Relaxed structures: TiSi3C4

Films of TiSi3C4 with (11-20) faces were cut to different thicknesses. Each has the bulk's composition, and bare surfaces. Indices refer to the conventional cell of the ordered crystal (P3m1). The in-plane lattice was held at the bulk's, and all atoms relaxed.

The (11-20) surface of TiSi3C4 (P3m1), 4.7 Å film, relaxed in r2SCAN (VASP):
24
Lattice="10.4004 0 0 0 5.415 0 0 0 16.1269" pbc="T T F"
Ti 5.814 0.811 6.369
C 5.033 2.616 6.408
C 10.397 2.759 6.472
C 7.742 1.026 6.603
C 2.511 4.534 6.568
Si 8.638 2.569 6.725
Si 3.313 2.931 6.708
Si 0.76 4.361 6.736
Si 3.207 0.057 8.063
Si 8.443 0.061 8.063
C 10.375 0.084 8.063
C 2.538 1.84 8.063
Si 0.643 1.865 8.063
Ti 5.876 3.423 8.063
C 7.95 3.677 8.063
C 5.098 5.345 8.063
Si 8.638 2.569 9.401
Si 3.313 2.931 9.419
Si 0.76 4.361 9.391
C 7.742 1.026 9.523
C 2.511 4.534 9.558
C 5.033 2.616 9.719
C 10.397 2.759 9.654
Ti 5.814 0.811 9.758

The (11-20) surface of TiSi3C4 (P3m1), 4.7 Å film, relaxed in PBEsol (Quantum ESPRESSO):
24
Lattice="10.3782 0 0 0 5.4047 0 0 0 16.1269" pbc="T T F"
Ti 5.792 0.778 6.381
C 5.024 2.575 6.418
C 0.003 2.762 6.463
C 7.706 1.034 6.609
C 2.517 4.547 6.561
Si 8.617 2.573 6.728
Si 3.307 2.933 6.718
Si 0.76 4.372 6.738
Si 3.208 0.063 8.063
Si 8.417 0.073 8.063
C 10.348 0.1 8.063
C 2.531 1.845 8.063
Si 0.638 1.88 8.063
Ti 5.875 3.368 8.063
C 7.934 3.68 8.063
C 5.101 5.294 8.063
Si 8.617 2.573 9.399
Si 3.307 2.933 9.409
Si 0.76 4.372 9.389
C 7.706 1.034 9.518
C 2.517 4.547 9.566
Ti 5.792 0.778 9.746
C 5.024 2.575 9.708
C 0.003 2.762 9.664

The (11-20) surface of TiSi3C4 (P3m1), 6.3 Å film, relaxed in r2SCAN (VASP):
32
Lattice="10.4004 0 0 0 5.415 0 0 0 17.6903" pbc="T T F"
Ti 5.81 0.842 6.343
C 5.038 2.632 6.377
C 10.382 2.742 6.525
C 2.494 4.472 6.621
C 7.711 1.08 6.699
Si 8.634 2.6 6.81
Si 3.324 2.89 6.76
Si 0.751 4.327 6.825
Si 3.208 0.028 8.015
Si 8.488 0.067 8.044
Si 0.67 1.815 7.978
C 2.562 1.807 8.048
Ti 5.873 3.484 7.995
C 7.935 3.716 8.048
C 5.077 5.348 7.995
C 0.002 0.053 8.055
C 7.935 1.009 9.643
C 0.002 2.761 9.636
Si 8.488 2.775 9.646
C 2.562 4.515 9.642
Ti 5.873 0.777 9.695
C 5.077 2.641 9.695
Si 3.208 2.736 9.675
Si 0.67 4.522 9.712
Si 3.324 0.182 10.931
Si 0.751 1.619 10.865
Si 8.634 5.308 10.88
C 7.711 3.787 10.992
C 2.494 1.765 11.069
C 10.382 0.035 11.165
Ti 5.81 3.55 11.347
C 5.038 5.339 11.313

The (11-20) surface of TiSi3C4 (P3m1), 6.3 Å film, relaxed in PBEsol (Quantum ESPRESSO):
32
Lattice="10.3782 0 0 0 5.4047 0 0 0 17.6903" pbc="T T F"
Ti 5.788 0.819 6.359
C 5.037 2.606 6.391
C 10.366 2.735 6.509
C 2.497 4.484 6.608
C 7.673 1.083 6.712
Si 8.614 2.599 6.81
Si 3.323 2.894 6.77
Si 0.75 4.327 6.826
Si 3.202 0.036 8.022
Si 0.666 1.823 7.986
Ti 5.869 3.45 8.005
C 7.915 3.717 8.048
C 5.072 5.31 8
C 0 0.061 8.062
Si 8.466 0.075 8.054
C 2.556 1.813 8.058
C 7.915 1.014 9.642
C 0 2.763 9.628
Si 8.466 2.777 9.636
C 2.556 4.516 9.632
Ti 5.869 0.748 9.685
C 5.072 2.607 9.69
Si 3.202 2.738 9.668
Si 0.666 4.526 9.704
Si 3.323 0.192 10.92
Si 0.75 1.625 10.865
Si 8.614 5.301 10.881
C 7.673 3.786 10.979
C 2.497 1.781 11.083
C 10.366 0.033 11.182
Ti 5.788 3.522 11.331
C 5.037 5.309 11.299

The (11-20) surface of TiSi3C4 (P3m1), 7.8 Å film, relaxed in r2SCAN (VASP):
40
Lattice="10.4004 0 0 0 5.415 0 0 0 19.2538" pbc="T T F"
Ti 5.806 0.84 6.311
C 5.009 2.622 6.334
C 10.374 2.734 6.532
C 2.482 4.471 6.619
C 7.697 1.073 6.703
Si 3.306 2.887 6.747
Si 8.633 2.588 6.826
Si 0.744 4.32 6.814
Ti 5.873 3.491 7.931
Si 3.204 0.015 8.037
Si 0.666 1.828 8.025
C 5.082 5.349 7.966
Si 8.483 0.069 8.074
C 10.398 0.058 8.056
C 2.56 1.797 8.063
C 7.936 3.709 8.087
Ti 5.875 0.83 9.627
C 7.963 0.967 9.627
C 0.07 2.726 9.627
Si 3.203 2.733 9.627
C 5.076 2.667 9.627
Si 8.551 2.751 9.627
Si 0.673 4.538 9.627
C 2.587 4.555 9.627
Si 3.204 0.015 11.216
Si 8.483 0.069 11.18
C 10.398 0.058 11.197
Si 0.666 1.828 11.229
C 2.56 1.797 11.191
C 7.936 3.709 11.167
Ti 5.873 3.491 11.323
C 5.082 5.349 11.288
Si 8.633 2.588 12.428
Si 0.744 4.32 12.44
Si 3.306 2.887 12.507
C 7.697 1.073 12.551
C 2.482 4.471 12.635
C 10.374 2.734 12.722
Ti 5.806 0.84 12.943
C 5.009 2.622 12.92

The (11-20) surface of TiSi3C4 (P3m1), 7.8 Å film, relaxed in PBEsol (Quantum ESPRESSO):
40
Lattice="10.3782 0 0 0 5.4047 0 0 0 19.2538" pbc="T T F"
Ti 5.782 0.82 6.33
C 5.01 2.6 6.35
C 10.355 2.727 6.519
C 2.486 4.479 6.61
C 7.657 1.078 6.716
Si 8.61 2.588 6.832
Si 3.306 2.888 6.76
Si 0.744 4.318 6.817
Ti 5.868 3.462 7.943
Si 3.201 0.019 8.045
Si 0.663 1.833 8.027
C 5.079 5.316 7.978
Si 8.46 0.077 8.078
C 10.372 0.066 8.059
C 2.554 1.799 8.069
C 7.915 3.71 8.093
Ti 5.871 0.812 9.627
C 7.942 0.975 9.627
C 5.069 2.641 9.627
C 0.07 2.729 9.627
Si 3.196 2.732 9.627
Si 8.533 2.752 9.627
Si 0.67 4.537 9.627
C 2.58 4.55 9.627
Si 3.201 0.019 11.209
Si 8.46 0.077 11.176
C 10.372 0.066 11.195
Si 0.663 1.833 11.226
C 2.554 1.799 11.185
C 7.915 3.71 11.161
Ti 5.868 3.462 11.311
C 5.079 5.316 11.276
Si 8.61 2.588 12.422
Si 0.744 4.318 12.437
C 7.657 1.078 12.537
Si 3.306 2.888 12.494
C 2.486 4.479 12.644
C 10.355 2.727 12.735
Ti 5.782 0.82 12.924
C 5.01 2.6 12.904
